Relaxed structures from a DFT study of interstitial Cl in LiTaO3 (R3c)

They can include metastable forms and reference structures, such as a clean host or a free molecule. Learned potentials proposed many of the starting structures, and made any amorphous part.

A periodic cell (ClLi16O48Ta16, charge +2, net moment 1 μB), relaxed in DD-RSH-CAM:
81
Lattice="5.1374 -8.8982 0 -5.1374 -8.8982 0 -5.1374 -2.9661 -9.201" pbc="T T T"
Li -5.119 -3.01 -9.17
Li -2.537 -7.408 -8.727
Ta -5.12 -14.828 -8.529
Ta -7.694 -10.367 -8.525
Ta -2.541 -10.35 -8.484
Ta -5.1 -5.92 -8.516
O -4.082 -16.113 -7.574
O -4.526 -13.283 -7.553
O -7.033 -8.845 -7.564
O -4.49 -4.366 -7.577
O -4.161 -19.484 -7.526
O -6.727 -15.054 -7.493
O -1.573 -15.052 -7.547
O -6.685 -11.649 -7.528
O -1.536 -11.628 -7.514
O -4.196 -10.548 -7.544
O -1.952 -8.836 -7.493
O -4.069 -7.178 -7.494
Li -2.536 -13.341 -7.17
Li -7.69 -13.34 -7.099
Li -5.122 -17.754 -6.922
Li -5.083 -8.82 -6.891
Ta -2.523 -16.374 -6.288
Ta -5.088 -11.78 -6.298
Ta 0.047 -11.839 -6.216
Ta -2.539 -7.375 -6.122
O -3.567 -17.584 -5.288
O -3.221 -14.82 -5.289
O -0.992 -13.194 -5.308
O -3.479 -12.07 -5.285
O -3.455 -3.2 -5.251
O -6.037 -13.16 -5.234
O -5.707 -10.33 -5.221
O -0.559 -10.333 -5.214
O -3.536 -8.682 -5.194
O -6.064 -7.646 -5.248
O -0.901 -7.599 -5.211
O -3.158 -5.86 -5.161
Li -5.105 -5.993 -4.68
Li -2.558 -19.212 -4.571
Li -5.092 -14.891 -4.614
Li -2.529 -10.367 -4.6
Ta -2.606 -13.441 -4.159
Ta -2.341 -4.377 -4.037
Ta -5.113 -8.886 -3.889
Ta 0.042 -8.853 -3.917
O -2.07 -11.829 -2.974
O -4.52 -7.286 -2.955
O 0.619 -7.288 -2.963
O -1.529 -17.978 -2.87
O -1.559 -14.544 -2.901
O -4.104 -13.553 -2.932
O 0.943 -13.5 -2.908
Cl 0.032 -12.161 -2.902
O -4.078 -10.157 -2.915
O 1.211 -9.933 -2.945
O -1.559 -9.144 -2.907
O -1.537 -5.678 -2.917
O -1.953 -2.886 -2.941
Li -2.548 -7.358 -2.38
Li 2.535 -7.449 -2.369
Li -5.095 -11.823 -2.313
Li -2.533 -13.311 -1.601
Ta 2.603 -10.35 -1.562
Ta -2.541 -10.312 -1.571
Ta 0.024 -5.917 -1.601
Ta -0.043 -14.92 -1.534
O -0.987 -16.192 -0.599
O -0.71 -13.393 -0.55
O -3.485 -11.73 -0.649
O 1.619 -11.627 -0.573
O -0.96 -10.579 -0.574
O -3.191 -8.826 -0.621
O 1.98 -8.821 -0.593
O -0.981 -7.205 -0.634
O -3.51 -6.14 -0.64
O 1.702 -6.063 -0.642
O -0.567 -4.375 -0.647
O -0.878 -1.691 -0.632
Li 0.035 -8.909 -0.094
Li -2.541 -4.408 -0.084

A periodic cell (ClLi16O48Ta16, charge +1), relaxed in DD-RSH-CAM:
81
Lattice="5.1374 -8.8982 0 -5.1374 -8.8982 0 -5.1374 -2.9661 -9.201" pbc="T T T"
Li -2.499 -7.406 -8.72
Ta -5.128 -14.824 -8.524
Ta -7.691 -10.353 -8.544
Ta -2.547 -10.366 -8.493
Ta -5.105 -5.936 -8.521
O -4.547 -13.271 -7.561
O -7.062 -8.831 -7.565
O -4.508 -4.363 -7.603
O -4.169 -19.479 -7.542
O -4.102 -16.102 -7.537
O -6.743 -15.049 -7.502
O -1.576 -15.049 -7.543
O -6.679 -11.645 -7.547
O -1.54 -11.622 -7.506
O -4.202 -10.537 -7.546
O -1.956 -8.837 -7.5
O -4.088 -7.188 -7.491
Li -7.718 -13.325 -7.114
Li -2.543 -13.338 -7.072
Li -5.102 -17.751 -6.929
Li -5.123 -8.809 -6.883
Ta -5.105 -11.776 -6.299
Ta -2.539 -16.324 -6.243
Ta 0.073 -11.836 -6.233
Ta -2.54 -7.398 -6.125
O -3.563 -17.576 -5.265
O -3.181 -14.781 -5.27
O -0.972 -13.177 -5.302
O -3.463 -12.057 -5.34
O -3.399 -3.222 -5.35
O -6.001 -13.167 -5.222
O -5.721 -10.325 -5.229
O -0.541 -10.333 -5.218
O -3.542 -8.684 -5.182
O -6.06 -7.626 -5.248
O -0.899 -7.594 -5.219
O -3.141 -5.865 -5.198
Li -5.077 -5.96 -4.671
Li -5.008 -14.881 -4.588
Li -2.546 -10.367 -4.564
Li -2.562 -19.204 -4.55
Ta -2.558 -13.311 -4.104
Ta -2.33 -4.394 -4.049
Ta -5.14 -8.883 -3.873
Ta 0.021 -8.86 -3.919
O 1.01 -13.723 -3.013
O -2.233 -11.786 -2.98
O 0.61 -7.284 -2.973
O -1.951 -2.885 -2.954
O -1.585 -17.976 -2.892
O -1.563 -14.507 -2.874
O -4.122 -13.579 -2.932
Cl 0.338 -12.227 -2.918
O -4.155 -10.121 -2.869
O 1.163 -9.902 -2.901
O -1.596 -9.142 -2.937
O -4.539 -7.326 -2.92
O -1.529 -5.691 -2.929
Li -2.636 -16.345 -2.426
Li -5.085 -11.815 -2.305
Li -2.579 -7.367 -2.333
Li -2.581 -13.302 -1.593
Ta -2.529 -10.363 -1.608
Ta 2.589 -10.376 -1.554
Ta 0.031 -5.911 -1.622
Ta -0.063 -14.898 -1.543
O -0.581 -4.373 -0.654
O -0.882 -1.696 -0.653
O -0.991 -16.188 -0.604
O -3.489 -11.741 -0.625
O -0.942 -10.596 -0.606
O -3.165 -8.833 -0.636
O 1.975 -8.838 -0.577
O -0.985 -7.201 -0.645
O -3.518 -6.131 -0.639
O 1.696 -6.07 -0.647
O -0.712 -13.392 -0.522
O 1.659 -11.633 -0.5
Li 0.009 -8.916 -0.087
Li -5.081 -8.955 -0.033
Li -2.534 -4.431 -0.024

A periodic cell (ClLi16O48Ta16, net moment 1 μB), relaxed in DD-RSH-CAM:
81
Lattice="5.1374 -8.8982 0 -5.1374 -8.8982 0 -5.1374 -2.9661 -9.201" pbc="T T T"
Li -2.558 -7.445 -9.171
Li -5.118 -3.013 -9.19
Ta -5.085 -14.858 -8.502
Ta -7.707 -10.418 -8.452
Ta -2.566 -10.388 -8.492
Ta -5.126 -5.94 -8.448
O -1.984 -8.857 -7.552
O -4.199 -19.497 -7.506
O -4.09 -16.137 -7.521
O -6.699 -15.076 -7.542
O -1.597 -15.04 -7.472
O -4.502 -13.323 -7.506
O -6.704 -11.709 -7.479
O -1.559 -11.695 -7.517
O -4.193 -10.631 -7.522
O -7.081 -8.882 -7.517
O -4.501 -4.361 -7.531
O -4.073 -7.2 -7.442
Li -2.564 -13.381 -6.882
Li -5.117 -8.89 -6.949
Li -0.028 -8.883 -6.875
Li -2.587 -4.513 -6.938
Ta -2.541 -16.355 -6.204
Ta -5.119 -11.879 -6.193
Ta -0.041 -11.873 -6.202
Ta -2.56 -7.394 -6.193
O -0.829 -7.733 -5.378
O -3.179 -5.773 -5.389
O -3.526 -17.632 -5.198
O -3.174 -14.805 -5.241
O -6.119 -13.159 -5.16
O -1.019 -13.169 -5.213
O -3.513 -12.105 -5.2
O -0.611 -10.365 -5.217
O -5.715 -10.328 -5.242
O -3.531 -8.664 -5.165
O -6.052 -7.656 -5.239
O -3.524 -3.147 -5.204
Li -5.074 -14.859 -4.938
Li -7.679 -10.359 -4.616
Li -5.09 -5.926 -4.646
Li -2.539 -10.361 -4.548
Ta -2.593 -13.4 -3.892
Ta -5.15 -8.918 -3.9
Ta 0.027 -8.917 -3.88
Ta -2.623 -4.313 -3.933
Cl -1.834 -6.55 -3.307
O -1.986 -2.678 -3.127
O 0.91 -13.588 -2.987
O -1.615 -17.965 -2.897
O -1.588 -14.662 -2.9
O -4.226 -13.628 -2.923
O -1.974 -11.885 -2.898
O -4.112 -10.173 -2.897
O 0.991 -10.205 -2.897
O -1.595 -9.238 -2.924
O -4.594 -7.376 -2.922
O 0.682 -7.446 -2.867
Li -5.17 -11.834 -2.403
Li -0.001 -11.878 -2.294
Li 2.57 -7.426 -2.279
O -1.667 -4.774 -2.15
Li -2.977 -7.793 -2.02
Ta -0.022 -14.851 -1.6
Ta -2.526 -10.473 -1.571
Ta 2.577 -10.374 -1.616
Ta 0.02 -5.957 -1.548
O 1.599 -11.703 -0.657
O -0.926 -1.813 -0.658
O -1.011 -16.136 -0.609
O -0.58 -13.308 -0.638
O -3.526 -11.699 -0.567
O -0.89 -10.63 -0.625
O -3.156 -8.922 -0.586
O 1.974 -8.874 -0.614
O -0.991 -7.234 -0.564
O -3.54 -6.261 -0.635
O 1.658 -6.194 -0.637
Li -2.49 -4.539 -0.253
O -0.365 -4.528 -0.325
Li 0.021 -8.914 -0.024

A periodic cell (ClLi16O48Ta16, charge -1), relaxed in DD-RSH-CAM:
81
Lattice="5.1374 -8.8982 0 -5.1374 -8.8982 0 -5.1374 -2.9661 -9.201" pbc="T T T"
Li -7.635 -16.286 -9.145
Li -5.112 -11.811 -9.115
Ta -5.147 -14.812 -8.504
Ta -2.556 -10.38 -8.457
Ta -7.68 -10.342 -8.451
Ta -5.146 -5.86 -8.488
Li -5.213 -17.827 -7.761
O -4.112 -16.109 -7.51
O -6.739 -15.074 -7.522
O -4.511 -13.281 -7.509
O -6.692 -11.668 -7.493
O -4.216 -10.602 -7.529
O -7.06 -8.837 -7.45
O -4.135 -19.466 -7.429
O -1.606 -15 -7.445
O -1.6 -11.625 -7.394
O -2.04 -8.783 -7.433
O -4.181 -7.116 -7.445
O -4.549 -4.387 -7.434
Li -2.567 -13.299 -6.87
Li -2.563 -4.496 -6.852
Li -5.072 -8.901 -6.832
Ta -2.619 -16.295 -6.187
Ta -5.131 -11.865 -6.168
Ta 0.023 -11.778 -6.17
Ta -2.554 -7.426 -6.151
Li -5.124 -5.88 -5.521
O -3.136 -5.708 -5.397
O -3.666 -8.727 -5.307
O -3.572 -17.566 -5.155
O -3.182 -14.766 -5.18
O -6.124 -13.108 -5.168
O -0.991 -13.133 -5.203
O -3.499 -12.06 -5.199
O -5.738 -10.318 -5.228
O -6.107 -7.584 -5.155
O -0.641 -10.322 -5.143
O -1.009 -7.582 -5.077
O -3.527 -3.121 -5.128
Li -7.661 -10.37 -4.728
Li -2.624 -10.334 -4.617
Li -0.035 -5.878 -4.495
Ta -2.514 -13.313 -3.896
Ta -5.256 -8.885 -3.855
Ta 0.022 -8.895 -3.884
Ta -2.61 -4.462 -3.849
Cl -3.635 -7.152 -3.254
O -1.854 -18.329 -3.213
O -4.143 -13.532 -2.88
O -1.968 -11.772 -2.904
O -4.15 -10.128 -2.894
O -1.58 -9.151 -2.862
O 0.615 -7.366 -2.858
O -1.444 -5.644 -2.886
O -1.552 -14.509 -2.814
O 0.971 -13.476 -2.784
O 0.911 -10.2 -2.81
O -1.94 -3.007 -2.828
Li -2.478 -16.419 -2.449
Li -0.016 -2.951 -2.31
O -0.564 -16.729 -2.2
Li -0.027 -11.893 -2.239
Li -1.979 -7.564 -2.007
Ta -0.006 -14.897 -1.597
Ta -2.565 -10.363 -1.585
Ta 2.557 -10.404 -1.649
Ta 0.101 -5.847 -1.56
O 2.125 -8.767 -0.657
O -0.581 -13.283 -0.585
O -3.577 -11.631 -0.582
O 1.573 -11.638 -0.583
O -0.953 -10.587 -0.581
Li -5.198 -8.764 -0.553
O -3.123 -8.8 -0.617
O -0.947 -7.158 -0.554
O 1.679 -6.088 -0.558
O -0.6 -4.363 -0.583
O -0.935 -1.663 -0.648
O -3.513 -6.123 -0.508
O -0.857 -15.821 -0.106
Li -2.585 -4.431 -0.106

A periodic cell (ClLi16O48Ta16, charge +4, net moment 1 μB), relaxed in HSE06:
81
Lattice="5.1374 -8.8982 0 -5.1374 -8.8982 0 -5.1374 -2.9661 -9.201" pbc="T T T"
Li -7.635 -7.411 -9.158
Ta -4.998 -14.823 -8.599
Ta -7.748 -10.314 -8.559
Ta -2.489 -10.337 -8.509
Ta -5.087 -6.014 -8.406
O -4.443 -13.269 -7.596
O -6.768 -11.717 -7.58
O -4.185 -19.456 -7.484
O -4.051 -16.088 -7.513
O -6.679 -14.952 -7.54
O -1.521 -11.649 -7.494
O -4.159 -10.547 -7.537
O -7.058 -8.854 -7.519
O -1.862 -8.808 -7.517
O -4.409 -4.416 -7.467
O -1.564 -15.036 -7.436
O -4.072 -7.245 -7.397
Li -5.031 -17.743 -6.988
Li -2.549 -13.355 -6.878
Li -7.663 -13.331 -6.904
Li -5.146 -8.867 -6.944
Ta -5.238 -11.829 -6.504
Ta 0.092 -11.983 -6.323
Ta -2.318 -7.234 -6.317
Ta -2.528 -16.341 -6.163
O -3.58 -12.304 -5.266
O -3.585 -17.65 -5.23
O -3.115 -14.81 -5.165
O -6.08 -13.062 -5.236
O -1.001 -13.06 -5.183
O -5.544 -10.375 -5.213
O -0.875 -10.171 -5.238
O -3.186 -8.873 -5.152
O -5.966 -7.725 -5.244
O -0.827 -7.542 -5.186
O -3.101 -5.865 -5.231
O -3.523 -3.125 -5.181
Cl -2.437 -10.26 -4.99
Li -5.065 -14.716 -4.637
Li 2.511 -10.39 -4.605
Li -5.013 -6.001 -4.637
Li -5.1 -11.867 -3.904
Ta -2.529 -4.424 -3.88
Ta -2.457 -13.421 -3.802
Ta -5.177 -8.909 -3.818
Ta 0.114 -8.744 -3.78
O -4.422 -7.386 -2.96
O -1.61 -17.96 -2.885
O -1.501 -14.733 -2.892
O 0.981 -13.555 -2.93
O -4.176 -13.455 -2.908
O -1.902 -11.872 -2.858
O -4.18 -10.266 -2.86
O 1.071 -10.16 -2.932
O 0.762 -7.289 -2.851
O -1.492 -5.698 -2.908
O -1.798 -2.881 -2.949
O -1.497 -9.051 -2.817
Li 0.041 -11.817 -2.422
Li -2.498 -7.401 -2.354
Li 2.632 -7.399 -2.176
Li 0.08 -2.895 -1.818
Ta 0.064 -14.825 -1.61
Ta -2.526 -10.373 -1.588
Ta 2.644 -10.375 -1.569
Ta 0.041 -5.882 -1.561
O 1.642 -11.724 -0.658
O -0.941 -16.126 -0.621
O -0.563 -13.318 -0.615
O -0.882 -10.61 -0.642
O -3.169 -8.822 -0.644
O 2.02 -8.838 -0.629
O -0.959 -7.181 -0.607
O -3.439 -6.104 -0.629
O 1.692 -6.105 -0.608
O -0.904 -1.708 -0.553
O -3.534 -11.644 -0.543
O -0.57 -4.362 -0.549
Li 0.046 -8.877 -0.342
Li -2.495 -13.323 -0.168
Li -5.108 -8.914 -0.173

A periodic cell (ClLi16O48Ta16, charge +1), relaxed in HSE06:
81
Lattice="5.1374 -8.8982 0 -5.1374 -8.8982 0 -5.1374 -2.9661 -9.201" pbc="T T T"
Li -2.501 -7.405 -8.722
Ta -5.126 -14.825 -8.525
Ta -7.697 -10.358 -8.543
Ta -2.542 -10.365 -8.491
Ta -5.104 -5.934 -8.517
O -4.525 -13.268 -7.568
O -4.214 -10.524 -7.555
O -7.048 -8.829 -7.568
O -4.491 -4.365 -7.594
O -4.181 -19.468 -7.541
O -4.109 -16.121 -7.546
O -6.744 -15.041 -7.503
O -1.589 -15.035 -7.548
O -6.69 -11.663 -7.548
O -1.547 -11.642 -7.505
O -1.935 -8.838 -7.499
O -4.091 -7.204 -7.494
Li -7.714 -13.333 -7.094
Li -2.55 -13.339 -7.071
Li -5.104 -17.755 -6.919
Li -5.123 -8.814 -6.877
Ta -5.109 -11.777 -6.3
Ta -2.541 -16.329 -6.245
Ta 0.071 -11.838 -6.225
Ta -2.541 -7.397 -6.125
O -3.557 -17.594 -5.266
O -3.205 -14.777 -5.283
O -0.968 -13.194 -5.302
O -3.46 -12.039 -5.342
O -3.388 -3.203 -5.345
O -5.999 -13.185 -5.232
O -5.747 -10.324 -5.234
O -0.56 -10.334 -5.215
O -3.539 -8.705 -5.188
O -6.053 -7.613 -5.25
O -0.886 -7.583 -5.225
O -3.153 -5.859 -5.209
Li -5.074 -5.958 -4.657
Li -5.021 -14.88 -4.582
Li -2.55 -10.364 -4.559
Li -2.561 -19.204 -4.544
Ta -2.566 -13.318 -4.108
Ta -2.332 -4.388 -4.044
Ta -5.145 -8.885 -3.874
Ta 0.02 -8.857 -3.915
O 1.009 -13.733 -3.009
O -2.222 -11.783 -2.987
O 0.63 -7.284 -2.972
O -1.927 -2.881 -2.952
O -1.6 -17.961 -2.898
O -1.565 -14.52 -2.885
O -4.141 -13.568 -2.942
Cl 0.352 -12.204 -2.923
O -4.167 -10.132 -2.867
O 1.151 -9.913 -2.893
O -1.609 -9.123 -2.937
O -4.525 -7.325 -2.926
O -1.535 -5.709 -2.932
Li -2.623 -16.334 -2.411
Li -5.087 -11.82 -2.299
Li -2.581 -7.369 -2.327
Li -2.578 -13.301 -1.588
Ta -2.531 -10.364 -1.609
Ta 2.598 -10.368 -1.551
Ta 0.03 -5.914 -1.617
Ta -0.057 -14.897 -1.544
O -0.594 -4.373 -0.652
O -0.866 -1.681 -0.651
O -0.978 -16.205 -0.602
O -3.484 -11.752 -0.625
O -0.932 -10.584 -0.614
O -3.185 -8.828 -0.64
O 1.967 -8.828 -0.586
O -0.98 -7.218 -0.646
O -3.507 -6.116 -0.639
O 1.708 -6.055 -0.648
O -0.722 -13.383 -0.538
O 1.671 -11.644 -0.507
Li 0.013 -8.916 -0.083
Li -5.081 -8.953 -0.013
Li -2.531 -4.43 -0.015

A periodic cell (ClLi16O48Ta16, charge +4, net moment 1 μB), relaxed in DD-RSH-CAM:
81
Lattice="5.1374 -8.8982 0 -5.1374 -8.8982 0 -5.1374 -2.9661 -9.201" pbc="T T T"
Li -7.632 -7.406 -9.164
Ta -5 -14.819 -8.599
Ta -7.751 -10.313 -8.558
Ta -2.49 -10.336 -8.508
Ta -5.085 -6.012 -8.411
O -4.467 -13.271 -7.585
O -6.773 -11.706 -7.57
O -4.178 -19.467 -7.481
O -4.044 -16.073 -7.511
O -6.672 -14.962 -7.541
O -1.516 -11.637 -7.494
O -4.152 -10.567 -7.531
O -7.071 -8.863 -7.513
O -1.877 -8.809 -7.513
O -4.429 -4.417 -7.46
O -1.551 -15.054 -7.436
O -4.063 -7.226 -7.398
Li -5.027 -17.74 -7.003
Li -5.138 -8.861 -6.955
Li -2.553 -13.364 -6.888
Li -7.673 -13.337 -6.917
Ta -5.254 -11.824 -6.505
Ta 0.088 -11.979 -6.326
Ta -2.313 -7.23 -6.317
Ta -2.526 -16.34 -6.162
O -3.604 -12.34 -5.258
O -3.59 -17.633 -5.223
O -3.085 -14.818 -5.156
O -6.09 -13.048 -5.228
O -1.015 -13.03 -5.177
O -5.52 -10.387 -5.202
O -0.874 -10.145 -5.243
O -5.971 -7.748 -5.241
O -0.833 -7.537 -5.184
O -3.086 -5.861 -5.236
O -3.538 -3.136 -5.176
Cl -2.425 -10.238 -5.066
O -3.17 -8.859 -5.143
Li -5.057 -14.713 -4.645
Li 2.494 -10.392 -4.613
Li -5.004 -6.013 -4.644
Li -5.109 -11.875 -3.902
Ta -2.528 -4.425 -3.879
Ta -2.448 -13.423 -3.789
Ta -5.172 -8.914 -3.81
Ta 0.11 -8.739 -3.781
O -4.435 -7.394 -2.95
O -1.818 -2.881 -2.95
O -1.597 -17.971 -2.879
O -1.497 -14.723 -2.876
O 0.99 -13.574 -2.929
O -4.164 -13.473 -2.906
O -4.172 -10.26 -2.857
O 1.075 -10.139 -2.928
O -1.487 -5.682 -2.903
O -1.913 -11.879 -2.844
O -1.494 -9.065 -2.825
O 0.745 -7.293 -2.841
Li 0.043 -11.817 -2.433
Li -2.494 -7.407 -2.363
Li 2.63 -7.402 -2.174
Li 0.082 -2.892 -1.814
Ta 0.064 -14.825 -1.604
Ta -2.525 -10.372 -1.594
Ta 2.645 -10.373 -1.57
Ta 0.038 -5.884 -1.559
O 1.634 -11.7 -0.651
O -0.945 -16.114 -0.613
O -0.545 -13.322 -0.61
O -0.89 -10.62 -0.639
O -3.15 -8.826 -0.639
O 2.035 -8.837 -0.628
O -0.965 -7.169 -0.605
O -3.447 -6.115 -0.621
O 1.682 -6.119 -0.602
O -0.909 -1.72 -0.559
O -3.541 -11.63 -0.544
O -0.551 -4.361 -0.549
Li 0.045 -8.877 -0.361
Li -2.493 -13.326 -0.182
Li -5.106 -8.919 -0.193

A periodic cell (ClLi16O48Ta16, charge +1), relaxed in DD-RSH-CAM:
81
Lattice="5.1374 -8.8982 0 -5.1374 -8.8982 0 -5.1374 -2.9661 -9.201" pbc="T T T"
Li -2.509 -7.4 -8.706
Ta -5.129 -14.811 -8.53
Ta -7.697 -10.368 -8.54
Ta -2.538 -10.358 -8.492
Ta -5.101 -5.93 -8.527
O -4.095 -16.095 -7.554
O -1.579 -15.051 -7.555
O -4.529 -13.27 -7.567
O -4.198 -10.536 -7.554
O -7.067 -8.837 -7.563
O -4.497 -4.372 -7.591
O -4.168 -19.492 -7.528
O -6.735 -15.044 -7.489
O -6.679 -11.651 -7.536
O -1.535 -11.623 -7.514
O -1.952 -8.837 -7.492
O -4.075 -7.182 -7.494
Li -7.7 -13.338 -7.09
Li -2.529 -13.34 -7.082
Li -5.109 -17.747 -6.929
Li -5.115 -8.809 -6.886
Ta -2.542 -16.33 -6.267
Ta -5.095 -11.768 -6.298
Ta 0.065 -11.844 -6.224
Ta -2.537 -7.388 -6.118
O -3.573 -17.578 -5.283
O -3.186 -14.787 -5.266
O -1.003 -13.201 -5.348
O -3.47 -12.055 -5.324
O -6.063 -7.627 -5.261
O -3.422 -3.228 -5.301
O -6.003 -13.167 -5.242
O -5.72 -10.321 -5.229
O -0.55 -10.349 -5.205
O -3.541 -8.678 -5.184
O -0.895 -7.598 -5.216
O -3.148 -5.861 -5.18
Li -5.086 -5.997 -4.731
Li -2.565 -19.206 -4.566
Li -5.028 -14.896 -4.603
Li -2.55 -10.37 -4.571
Ta -2.561 -13.332 -4.106
Ta -2.314 -4.388 -4.038
Ta -5.14 -8.866 -3.877
Ta 0.039 -8.865 -3.916
O -2.255 -11.773 -2.984
O 0.623 -7.301 -2.959
O -1.942 -2.877 -2.958
O -1.574 -17.956 -2.883
O -1.562 -14.525 -2.879
O -4.118 -13.583 -2.933
O 1.122 -13.642 -2.868
Cl 0.175 -12.292 -2.928
O -4.155 -10.097 -2.866
O 1.204 -9.916 -2.938
O -1.577 -9.144 -2.925
O -4.543 -7.293 -2.944
O -1.507 -5.704 -2.941
Li -2.597 -16.314 -2.415
Li -2.576 -7.375 -2.357
Li -5.09 -11.813 -2.314
Li -2.587 -13.296 -1.579
Ta -2.533 -10.361 -1.619
Ta 2.586 -10.359 -1.564
Ta 0.032 -5.919 -1.614
Ta -0.054 -14.884 -1.535
O -0.58 -4.381 -0.652
O -0.98 -16.187 -0.604
O -3.495 -11.742 -0.633
O 1.629 -11.634 -0.555
O -0.957 -10.588 -0.588
O -3.172 -8.83 -0.633
O 1.976 -8.827 -0.587
O -0.983 -7.202 -0.636
O -3.524 -6.145 -0.621
O 1.706 -6.065 -0.646
O -0.884 -1.696 -0.648
O -0.729 -13.401 -0.502
Li 0.016 -8.914 -0.075
Li -2.542 -4.423 -0.053
Li -5.096 -8.952 -0.023

A periodic cell (ClLi16O48Ta16, charge +4, atomic moments summing to 0.9 μB), relaxed in r2SCAN:
81
Lattice="5.1374 -8.8982 0 -5.1374 -8.8982 0 -5.1374 -2.9661 -9.201" pbc="T T T"
Li -7.644 -7.424 -9.154
Ta -4.995 -14.831 -8.608
Ta -7.731 -10.33 -8.549
Ta -2.487 -10.336 -8.513
Ta -5.095 -6.015 -8.405
O -6.686 -14.932 -7.55
O -4.415 -13.274 -7.613
O -6.733 -11.709 -7.572
O -4.191 -19.454 -7.482
O -4.057 -16.106 -7.519
O -1.525 -11.657 -7.485
O -4.149 -10.53 -7.527
O -7.042 -8.847 -7.528
O -1.849 -8.802 -7.514
O -4.379 -4.422 -7.482
O -1.579 -15.021 -7.437
O -4.078 -7.267 -7.399
Li -5.032 -17.747 -6.98
Li -7.64 -13.31 -6.892
Li -5.15 -8.88 -6.931
Li -2.554 -13.344 -6.845
Ta -5.176 -11.848 -6.472
Ta 0.1 -11.995 -6.33
Ta -2.324 -7.227 -6.33
Ta -2.528 -16.349 -6.172
O -3.555 -12.255 -5.254
O -5.957 -7.711 -5.252
O -3.589 -17.672 -5.241
O -3.135 -14.834 -5.162
O -6.094 -13.076 -5.237
O -0.984 -13.088 -5.19
O -5.564 -10.364 -5.21
O -0.881 -10.189 -5.244
O -3.198 -8.888 -5.152
O -0.83 -7.547 -5.184
O -3.119 -5.865 -5.236
O -3.511 -3.118 -5.181
Cl -2.435 -10.265 -4.9
Li -5.073 -14.713 -4.63
Li 2.528 -10.39 -4.602
Li -5.028 -5.989 -4.627
Li -5.092 -11.866 -3.901
Ta -2.529 -4.422 -3.886
Ta -2.491 -13.403 -3.845
Ta -5.196 -8.906 -3.827
Ta 0.125 -8.739 -3.783
O -4.409 -7.385 -2.974
O -1.635 -17.944 -2.889
O -1.511 -14.717 -2.906
O 0.971 -13.542 -2.935
O -4.195 -13.441 -2.901
O -1.9 -11.843 -2.894
O -4.182 -10.273 -2.869
O 1.064 -10.176 -2.936
O 0.782 -7.282 -2.857
O -1.498 -5.716 -2.91
O -1.781 -2.877 -2.947
O -1.508 -9.042 -2.825
Li 0.034 -11.821 -2.42
Li -2.504 -7.395 -2.335
Li 2.637 -7.382 -2.173
Li 0.074 -2.897 -1.824
Ta 0.059 -14.824 -1.628
Ta -2.529 -10.375 -1.585
Ta 2.64 -10.378 -1.571
Ta 0.038 -5.878 -1.562
O 1.647 -11.749 -0.672
O -0.871 -10.604 -0.651
O -0.941 -16.138 -0.629
O -0.58 -13.311 -0.626
O -3.179 -8.825 -0.645
O 2.006 -8.836 -0.628
O -0.955 -7.198 -0.612
O -3.442 -6.111 -0.63
O 1.696 -6.096 -0.608
O -3.532 -11.659 -0.546
O -0.591 -4.361 -0.549
O -0.898 -1.699 -0.549
Li 0.047 -8.879 -0.306
Li -2.496 -13.323 -0.158
Li -5.108 -8.908 -0.155

A periodic cell (ClLi16O48Ta16, charge -1), relaxed in DD-RSH-CAM:
81
Lattice="5.1374 -8.8982 0 -5.1374 -8.8982 0 -5.1374 -2.9661 -9.201" pbc="T T T"
Li -2.58 -7.489 -9.145
Li -5.102 -3.013 -9.115
Ta -5.071 -14.86 -8.489
Ta -7.683 -10.433 -8.451
Ta -2.547 -10.385 -8.503
Ta -5.142 -5.947 -8.456
Li -5.124 -8.822 -7.76
O -4.19 -19.514 -7.496
O -1.54 -11.696 -7.507
O -4.188 -10.633 -7.51
O -1.98 -8.868 -7.523
O -4.509 -4.393 -7.531
O -4.092 -16.113 -7.433
O -6.642 -15.066 -7.447
O -1.568 -15.048 -7.397
O -4.481 -13.354 -7.447
O -6.69 -11.711 -7.443
O -7.087 -8.933 -7.429
O -4.017 -7.187 -7.426
Li -2.527 -13.373 -6.872
Li -0.044 -8.881 -6.852
Li -2.604 -4.506 -6.835
Ta -2.501 -16.379 -6.166
Ta -0.001 -11.872 -6.168
Ta -5.094 -11.836 -6.187
Ta -2.581 -7.422 -6.148
Li -5.096 -14.866 -5.522
O -0.805 -7.772 -5.395
O -3.153 -5.805 -5.31
O -3.169 -14.817 -5.208
O -6.084 -13.163 -5.152
O -0.989 -13.184 -5.2
O -3.49 -12.105 -5.175
O -5.718 -10.365 -5.16
O -0.58 -10.384 -5.171
O -3.499 -3.223 -5.227
O -3.51 -17.633 -5.13
O -3.495 -8.681 -5.078
O -6.05 -7.631 -5.139
Li -7.718 -10.428 -4.731
Li -5.068 -5.908 -4.619
Li -2.502 -10.377 -4.497
Ta -2.565 -13.419 -3.897
Ta -5.146 -8.919 -3.881
Ta -2.498 -4.358 -3.85
Ta 0.008 -8.854 -3.844
Cl -1.813 -6.609 -3.249
O -2.106 -2.58 -3.217
O -1.504 -14.652 -2.9
O 1.005 -13.586 -2.895
O -1.944 -11.89 -2.884
O -4.118 -10.197 -2.855
O -1.605 -9.276 -2.891
O -4.568 -7.4 -2.867
O -1.584 -17.936 -2.813
O -4.086 -13.644 -2.819
O 0.935 -10.162 -2.826
O 0.69 -7.45 -2.782
Li -0.14 -2.993 -2.447
Li 0.019 -11.858 -2.311
Li 2.562 -7.379 -2.241
O -1.366 -4.493 -2.196
Li -2.995 -7.847 -2.009
Ta 0.015 -14.85 -1.586
Ta -2.543 -10.513 -1.558
Ta 2.559 -10.366 -1.649
Ta -0.056 -5.898 -1.599
O 1.592 -11.706 -0.65
O -0.947 -1.903 -0.656
O -0.987 -16.127 -0.579
O -0.577 -13.331 -0.586
O -3.547 -11.759 -0.563
O -0.912 -10.646 -0.58
O -3.156 -8.947 -0.559
O 1.982 -8.888 -0.588
O -3.492 -6.239 -0.611
O 1.631 -6.2 -0.584
Li -2.421 -4.464 -0.551
O -0.979 -7.244 -0.506
Li 0.026 -8.896 -0.106
O -0.427 -4.699 -0.1
